Monoclinic Mg2CaCl6 from first principles

Mg2CaCl6 was built from Mg2CdCl6 (C2/m; itself made from MgCl2 by substitution) by replacing Cd by Ca.

We optimised the atoms and lattice with plane-wave PBE+D3(BJ) in VASP, keeping the symmetry. We then ran the hybrid HSE06@PBE (GPAW) on the result. For comparison we relaxed it with the machine-learned potential PET-OMAD-S+D3(BJ).

Computing times, on virtual CPUs of a shared server
Method | k-points | One run
PBE+D3(BJ) (VASP) | 7×5×7 | not given
HSE06@PBE (GPAW) | 4×3×4 | 11 min on 4 CPUs
PET-OMAD-S+D3(BJ) | n/a | under 1 s on 1 CPU
One run is the wall time to compute the 9-atom cell from scratch, at fixed geometry with those k-points, plus any analysis of its bands, orbitals and charges, which differs between methods.

The crystal is monoclinic (C2/m). Its primitive cell in POSCAR format:
Mg2CaCl6
1.0
0 3.7569 0
-2.186 0 5.8031
9.8378 -1.8785 0.0003
Mg Cl Ca
2 6 1
Direct
0.3297 0.0051 0.6595
0.6703 0.9949 0.3405
0.2477 0.2305 0.4953
0.0925 0.7566 0.185
0.5938 0.2427 0.1877
0.4062 0.7573 0.8123
0.9075 0.2434 0.815
0.7523 0.7695 0.5047
0 0 0

Ca has 6 Cl at 2.69 to 2.74 Å; Mg has 6 Cl at 2.48 to 2.54 Å.

At 0 K, PBE+D3(BJ) finds no imaginary vibration at the zone centre.

Property | Method and value
Band gap (eV) | PBE+D3(BJ) gives 5.10, HSE06@PBE gives 6.64
Formation energy (eV/atom) | PBE+D3(BJ) gives −2.159, PET-OMAD-S+D3(BJ) gives −2.174
Volume per atom (Å³) | PBE+D3(BJ) gives 23.83, PET-OMAD-S+D3(BJ) gives 22.56
Mean static permittivity | PBE+D3(BJ) gives 5.6
Bulk modulus (GPa) | PBE+D3(BJ) gives 21, PET-OMAD-S+D3(BJ) gives 24
Harmonic-mean electron mass (m_e) | PBE+D3(BJ) gives 0.616
Harmonic-mean hole mass (m_e) | PBE+D3(BJ) gives 1.31

In PBE+D3(BJ) the gap is direct; the valence edge is mainly Cl p; the conduction edge is mainly Ca d and Cl s.